Relaxed structures: La2Pt4GeSi3

One point defect at a time was put into La2Pt4GeSi3: Pt-on-Si antisite (5-fold site); La-on-Pt antisite (site 1 of 3). The perfect cell has 30 atoms. Its lattice was held, and the atoms relaxed.

La2Pt4GeSi3 (P-4m2), relaxed in r2SCAN+SOC:
{"group": "P-4m2", "cell": {"a": 4.333, "c": 9.864}, "sites": [["Ge", "1c", 0.5, 0.5, 0.5], ["La", "2g", 0, 0.5, 0.2548], ["Pt", "1a", 0, 0, 0], ["Pt", "1b", 0.5, 0.5, 0], ["Pt", "2g", 0, 0.5, 0.6246], ["Si", "1d", 0, 0, 0.5], ["Si", "2g", 0, 0.5, 0.8733]]}

A neutral Pt-on-Si antisite (5-fold site) in La2Pt4GeSi3 (P-4m2), 30-atom cell, relaxed in r2SCAN:
30
Lattice="4.3341 -4.3341 0 4.3341 8.6682 0 0 0 9.8801" pbc="T T T"
Pt 4.408 -4.077 0.105
Pt 2.422 -2.093 0.108
Pt 6.246 2.093 0.108
Pt 4.26 4.077 0.105
Si 6.501 4.334 1.109
Si 2.201 0.033 1.268
Si 6.468 -0.033 1.268
La 4.334 6.501 2.418
La 4.36 -2.145 2.558
La 4.308 2.145 2.558
Pt 6.501 4.334 3.596
Pt 2.168 0.005 3.727
Pt 2.166 4.329 3.727
Ge 6.482 2.204 4.882
Si 4.369 4.33 4.883
Si 8.633 4.338 4.883
Ge 6.52 6.464 4.882
Si 4.334 0 4.982
Ge 2.167 2.167 4.991
Pt 4.334 6.501 5.993
Pt 4.311 -2.189 6.18
Pt 4.357 2.189 6.18
La 2.063 -0.102 7.403
La 2.271 4.437 7.403
La 6.501 4.334 7.472
Si 4.432 -2.068 8.578
Si 4.236 2.068 8.578
Pt 4.334 6.501 8.678
Pt 4.334 0 9.849
Pt 2.167 2.167 9.848

A neutral Pt-on-Si antisite (5-fold site) in La2Pt4GeSi3 (P-4m2), 30-atom cell, relaxed in PBEsol:
30
Lattice="4.3029 -4.3029 0 4.3029 8.6058 0 0 0 9.8158" pbc="T T T"
Pt 4.376 -4.066 0.095
Pt 2.386 -2.078 0.097
Pt 6.22 2.078 0.097
Pt 4.23 4.066 0.095
Si 6.454 4.303 1.116
Si 2.188 0.037 1.278
Si 6.418 -0.037 1.278
La 4.303 6.454 2.402
La 4.327 -2.13 2.54
La 4.279 2.13 2.54
Pt 6.454 4.303 3.564
Pt 2.151 0.004 3.7
Pt 2.151 4.299 3.7
Ge 6.44 2.188 4.849
Ge 6.468 6.417 4.849
Si 4.303 0 4.947
Si 4.337 4.302 4.85
Si 8.572 4.304 4.85
Ge 2.151 2.151 4.957
Pt 4.303 6.454 5.976
Pt 4.277 -2.176 6.14
Pt 4.329 2.176 6.14
La 2.058 -0.092 7.352
La 6.454 4.303 7.422
La 2.244 4.395 7.352
Si 4.398 -2.055 8.515
Si 4.208 2.055 8.515
Pt 4.303 6.454 8.617
Pt 4.303 0 9.795
Pt 2.151 2.151 9.794

A neutral La-on-Pt antisite (site 1 of 3) in La2Pt4GeSi3 (P-4m2), 30-atom cell, relaxed in r2SCAN:
{"group": "C222", "cell": {"a": 6.129, "b": 18.388, "c": 9.88}, "sites": [["Ge", "2c", 0, 0.5, 0.5], ["Ge", "4h", 0, 0.1681, 0.5], ["La", "2a", 0, 0, 0], ["La", "4k", 0.25, 0.25, 0.2545], ["La", "8l", 0.25, 0.414, 0.7385], ["Pt", "2b", 0, 0.5, 0], ["Pt", "4g", 0, 0.1641, 0], ["Pt", "4g", 0, 0.3259, 0], ["Pt", "4k", 0.25, 0.25, 0.6238], ["Pt", "8l", 0.2499, "5/12", 0.3808], ["Si", "2d", 0, 0, 0.5], ["Si", "4h", 0, 0.3322, 0.5], ["Si", "4k", 0.25, 0.25, 0.8712], ["Si", "8l", 0.2118, 0.4044, 0.1407]]}

A neutral La-on-Pt antisite (site 1 of 3) in La2Pt4GeSi3 (P-4m2), 30-atom cell, relaxed in PBEsol:
{"group": "C222", "cell": {"a": 6.085, "b": 18.256, "c": 9.816}, "sites": [["Ge", "2c", 0, 0.5, 0.5], ["Ge", "4h", 0, 0.168, 0.5], ["La", "2a", 0, 0, 0], ["La", "4k", 0.25, 0.25, 0.2547], ["La", "8l", 0.2486, 0.0854, 0.7393], ["Pt", "2b", 0, 0.5, 0], ["Pt", "4g", 0, 0.1644, 0], ["Pt", "4g", 0, 0.3261, 0], ["Pt", "4k", 0.25, 0.25, 0.6243], ["Pt", "8l", 0.2498, 0.4167, 0.3802], ["Si", "2d", 0, 0, 0.5], ["Si", "4h", 0, 0.3324, 0.5], ["Si", "4k", 0.25, 0.25, 0.8699], ["Si", "8l", 0.2126, 0.4047, 0.1409]]}

A neutral La-on-Pt antisite (site 1 of 3) in La2Pt4GeSi3 (P-4m2), 30-atom cell, relaxed in r2SCAN+SOC:
{"group": "C222", "cell": {"a": 6.127, "b": 18.382, "c": 9.864}, "sites": [["Ge", "2c", 0, 0.5, 0.5], ["Ge", "4h", 0, 0.1678, 0.5], ["La", "2a", 0, 0, 0], ["La", "4k", 0.25, 0.25, 0.2551], ["La", "8l", 0.25, 0.086, 0.7388], ["Pt", "2b", 0, 0.5, 0], ["Pt", "4g", 0, 0.1644, 0], ["Pt", "4g", 0, 0.3253, 0], ["Pt", "4k", 0.25, 0.25, 0.6231], ["Pt", "8l", 0.25, 0.4168, 0.3802], ["Si", "2d", 0, 0, 0.5], ["Si", "4h", 0, 0.3324, 0.5], ["Si", "4k", 0.25, 0.25, 0.8702], ["Si", "8l", 0.2118, 0.4043, 0.1398]]}
